Monoclinic AlIn2GaSe2S2 from first principles

AlIn2GaSe2S2 was derived from In3GaSe2S2 (Cm; itself made from InSe by substitution) by replacing 33.3% of the In by Al in an ordered pattern.

Method
Structure relaxed by r2SCAN+D3(BJ) in the program VASP. Relaxed separately: the hybrid HSE06+D3 (VASP), rev-vdW-DF2 (VASP) and the machine-learned potential PET-MAD-S 1.6+D3(BJ).

Computing times, on virtual CPUs of a shared Intel Xeon server
Method | k-points | One run
r2SCAN+D3(BJ) (VASP) | 7×7×3 | not given
r2SCAN+D3(BJ) (GPAW) | 7×7×3 | 4.4 min on 8 CPUs
rev-vdW-DF2 (VASP) | 7×7×3 | not given
r2SCAN+D3(BJ) (GPAW, second run) | 7×7×3 | 3.8 min on 4 CPUs
SCAN+rVV10 (VASP) | 7×7×3 | not given
HSE06+D3 (VASP) | 4×4×2 | not given
TPSSh (VASP) | 4×4×2 | not given
PET-MAD-S 1.6+D3(BJ) | n/a | under 1 s on 1 CPU
One run is the wall time to compute the 8-atom cell from scratch, at fixed geometry with those k-points, plus any analysis of its bands, orbitals and charges, which differs between methods. Semilocal runs correct the energies, forces and stresses of HSE06+D3 (VASP) and TPSSh (VASP) for a coarse k-mesh, and a single run's time leaves them out.

The formation energy's elemental references include the S8 molecule. HSE06+D3 (VASP): In tests on layered crystals, this functional mostly had a layer's own lattice within 1%, but put the layers 2 to 3% too far apart. The HSE06+D3 k-mesh is coarse, which can put its gap about 0.05 eV off.

Structure
The crystal is monoclinic (Cm). Its primitive cell in fractional coordinates:
a, b, c = 5.791, 5.791, 9.89 Å; α, β, γ = 108.66°, 108.66°, 38.19°
S 0.346 0.346 0.6525
S 0.3466 0.3466 0.1559
Ga 0.8839 0.8839 0.0312
Se 0.6728 0.6728 0.8352
Se 0.6731 0.6731 0.3322
Al 0.8739 0.8739 0.5319
In 0.1059 0.1059 0.984
In 0.0978 0.0978 0.4771

Properties
Property | r2SCAN+D3(BJ) | HSE06+D3 | rev-vdW-DF2 | PET-MAD-S 1.6+D3(BJ)
Band gap (eV) | 1.99 | 2.34 | 1.44 | n/a
Formation energy (eV/atom) | −0.731 | n/a | −0.621 | −0.729
Volume per atom (Å³) | 24.11 | 25.82 | 23.89 | 24.46
Bulk modulus (GPa) | n/a | n/a | n/a | 29
Harmonic-mean hole mass (m_e) | 0.38 | n/a | 0.41 | n/a

In r2SCAN+D3(BJ) the gap is indirect; the valence edge is mainly Se p and S p. Local-orbital LDA in the program SIESTA disagrees on the volume per atom, giving 21.91 Å³.

Stability
At 0 K, PET-MAD-S 1.6+D3(BJ) finds no imaginary vibration in a supercell of 32 atoms.